Relaxed structures: SrS3

Biaxial strain was applied to SrS3 in the (001) plane. Positive strain is tensile. The atoms and the rest of the lattice relaxed, so that the only stress is the imposed one.

SrS3 (Aea2), relaxed in HSE06 (VASP):
{"group": "Aea2", "cell": {"a": 6.985, "b": 8.078, "c": 7.21}, "sites": [["S", "4a", 0, 0, 0.4672], ["S", "8b", 0.1401, 0.1629, 0.6397], ["Sr", "4a", 0, 0, 0.0014]]}

SrS3 (Aea2), relaxed in PBEsol (ABINIT):
{"group": "Aea2", "cell": {"a": 6.75, "b": 8.044, "c": 7.056}, "sites": [["S", "4a", 0, 0, 0.4641], ["S", "8b", 0.1413, 0.1686, 0.6425], ["Sr", "4a", 0, 0, 0.9989]]}

SrS3 (Aea2), relaxed in LDA (SIESTA):
{"group": "Aea2", "cell": {"a": 6.628, "b": 8.028, "c": 6.923}, "sites": [["S", "4a", 0, 0, 0.4602], ["S", "8b", 0.1418, 0.1722, 0.6444], ["Sr", "4a", 0, 0, 0.999]]}

SrS3 (Aea2), -2.4% biaxial strain in the (001) plane, relaxed in HSE06 (VASP):
{"group": "Aea2", "cell": {"a": 6.818, "b": 7.884, "c": 7.452}, "sites": [["S", "4a", 0, 0, 0.4735], ["S", "8b", 0.1438, 0.1656, 0.6416], ["Sr", "4a", 0, 0, 0.9912]]}

SrS3 (Aea2), -2.4% biaxial strain in the (001) plane, relaxed in PBEsol (ABINIT):
{"group": "Aea2", "cell": {"a": 6.588, "b": 7.851, "c": 7.271}, "sites": [["S", "4a", 0, 0, 0.4694], ["S", "8b", 0.1447, 0.1711, 0.6444], ["Sr", "4a", 0, 0, 0.9898]]}

SrS3 (Aea2), -2.4% biaxial strain in the (001) plane, relaxed in r2SCAN (VASP):
{"group": "Aea2", "cell": {"a": 6.755, "b": 7.932, "c": 7.389}, "sites": [["S", "4a", 0, 0, 0.4721], ["S", "8b", 0.1433, 0.1678, 0.6423], ["Sr", "4a", 0, 0, 0.9913]]}

SrS3 (Aea2), -2.4% biaxial strain in the (001) plane, relaxed in LDA (SIESTA):
{"group": "Aea2", "cell": {"a": 6.469, "b": 7.835, "c": 7.11}, "sites": [["S", "4a", 0, 0, 0.4647], ["S", "8b", 0.1452, 0.1746, 0.6463], ["Sr", "4a", 0, 0, 0.9907]]}

SrS3 (Aea2), -1.2% biaxial strain in the (001) plane, relaxed in HSE06 (VASP):
{"group": "Aea2", "cell": {"a": 6.902, "b": 7.981, "c": 7.319}, "sites": [["S", "4a", 0, 0, 0.4699], ["S", "8b", 0.1416, 0.1643, 0.6406], ["Sr", "4a", 0, 0, 0.9968]]}

SrS3 (Aea2), -1.2% biaxial strain in the (001) plane, relaxed in PBEsol (ABINIT):
{"group": "Aea2", "cell": {"a": 6.669, "b": 7.947, "c": 7.152}, "sites": [["S", "4a", 0, 0, 0.4665], ["S", "8b", 0.1429, 0.1699, 0.6435], ["Sr", "4a", 0, 0, 0.9946]]}

SrS3 (Aea2), -1.2% biaxial strain in the (001) plane, relaxed in r2SCAN (VASP):
{"group": "Aea2", "cell": {"a": 6.838, "b": 8.029, "c": 7.263}, "sites": [["S", "4a", 0, 0, 0.4686], ["S", "8b", 0.1412, 0.1665, 0.6413], ["Sr", "4a", 0, 0, 0.9967]]}

SrS3 (Aea2), -1.2% biaxial strain in the (001) plane, relaxed in LDA (SIESTA):
{"group": "Aea2", "cell": {"a": 6.549, "b": 7.931, "c": 7.004}, "sites": [["S", "4a", 0, 0, 0.462], ["S", "8b", 0.1433, 0.1734, 0.6453], ["Sr", "4a", 0, 0, 0.9954]]}

SrS3 (Aea2), +1.2% biaxial strain in the (001) plane, relaxed in HSE06 (VASP):
{"group": "Aea2", "cell": {"a": 7.07, "b": 8.174, "c": 7.124}, "sites": [["S", "4a", 0, 0, 0.4652], ["S", "8b", 0.1389, 0.1614, 0.6389], ["Sr", "4a", 0, 0, 0.005]]}

SrS3 (Aea2), +1.2% biaxial strain in the (001) plane, relaxed in PBEsol (ABINIT):
{"group": "Aea2", "cell": {"a": 6.831, "b": 8.14, "c": 6.982}, "sites": [["S", "4a", 0, 0, 0.4624], ["S", "8b", 0.1399, 0.1672, 0.6416], ["Sr", "4a", 0, 0, 0.0024]]}

SrS3 (Aea2), +1.2% biaxial strain in the (001) plane, relaxed in r2SCAN (VASP):
{"group": "Aea2", "cell": {"a": 7.004, "b": 8.224, "c": 7.084}, "sites": [["S", "4a", 0, 0, 0.4644], ["S", "8b", 0.1384, 0.1638, 0.6396], ["Sr", "4a", 0, 0, 0.0045]]}

SrS3 (Aea2), +1.2% biaxial strain in the (001) plane, relaxed in LDA (SIESTA):
{"group": "Aea2", "cell": {"a": 6.708, "b": 8.124, "c": 6.858}, "sites": [["S", "4a", 0, 0, 0.459], ["S", "8b", 0.1407, 0.1709, 0.6436], ["Sr", "4a", 0, 0, 0.0019]]}

SrS3 (Aea2), +2.4% biaxial strain in the (001) plane, relaxed in HSE06 (VASP):
{"group": "Aea2", "cell": {"a": 7.154, "b": 8.271, "c": 7.056}, "sites": [["S", "4a", 0, 0, 0.4639], ["S", "8b", 0.138, 0.1598, 0.6382], ["Sr", "4a", 0, 0, 0.0077]]}

SrS3 (Aea2), +2.4% biaxial strain in the (001) plane, relaxed in PBEsol (ABINIT):
{"group": "Aea2", "cell": {"a": 6.912, "b": 8.237, "c": 6.922}, "sites": [["S", "4a", 0, 0, 0.4612], ["S", "8b", 0.1389, 0.1657, 0.6408], ["Sr", "4a", 0, 0, 0.0052]]}

SrS3 (Aea2), +2.4% biaxial strain in the (001) plane, relaxed in r2SCAN (VASP):
{"group": "Aea2", "cell": {"a": 7.087, "b": 8.322, "c": 7.023}, "sites": [["S", "4a", 0, 0, 0.4633], ["S", "8b", 0.1375, 0.1624, 0.6389], ["Sr", "4a", 0, 0, 0.007]]}

SrS3 (Aea2), +2.4% biaxial strain in the (001) plane, relaxed in LDA (SIESTA):
{"group": "Aea2", "cell": {"a": 6.787, "b": 8.22, "c": 6.805}, "sites": [["S", "4a", 0, 0, 0.4581], ["S", "8b", 0.14, 0.1694, 0.6427], ["Sr", "4a", 0, 0, 0.0045]]}

SrS3 (Aea2), +2.4% biaxial strain in the (001) plane, other dimensions held, relaxed in HSE06 (VASP):
{"group": "Aea2", "cell": {"a": 7.154, "b": 8.271, "c": 7.21}, "sites": [["S", "4a", 0, 0, 0.4665], ["S", "8b", 0.1385, 0.1593, 0.6379], ["Sr", "4a", 0, 0, 0.0056]]}

SrS3 (Aea2), +2.4% biaxial strain in the (001) plane, other dimensions held, relaxed in PBEsol (ABINIT):
{"group": "Aea2", "cell": {"a": 6.912, "b": 8.237, "c": 7.056}, "sites": [["S", "4a", 0, 0, 0.4633], ["S", "8b", 0.1393, 0.165, 0.6406], ["Sr", "4a", 0, 0, 0.0035]]}

SrS3 (Aea2), +2.4% biaxial strain in the (001) plane, other dimensions held, relaxed in r2SCAN (VASP):
{"group": "Aea2", "cell": {"a": 7.087, "b": 8.322, "c": 7.162}, "sites": [["S", "4a", 0, 0, 0.4655], ["S", "8b", 0.138, 0.1618, 0.6387], ["Sr", "4a", 0, 0, 0.0051]]}

SrS3 (Aea2), +2.4% biaxial strain in the (001) plane, other dimensions held, relaxed in LDA (SIESTA):
{"group": "Aea2", "cell": {"a": 6.787, "b": 8.22, "c": 6.923}, "sites": [["S", "4a", 0, 0, 0.4598], ["S", "8b", 0.1402, 0.1688, 0.6426], ["Sr", "4a", 0, 0, 0.003]]}
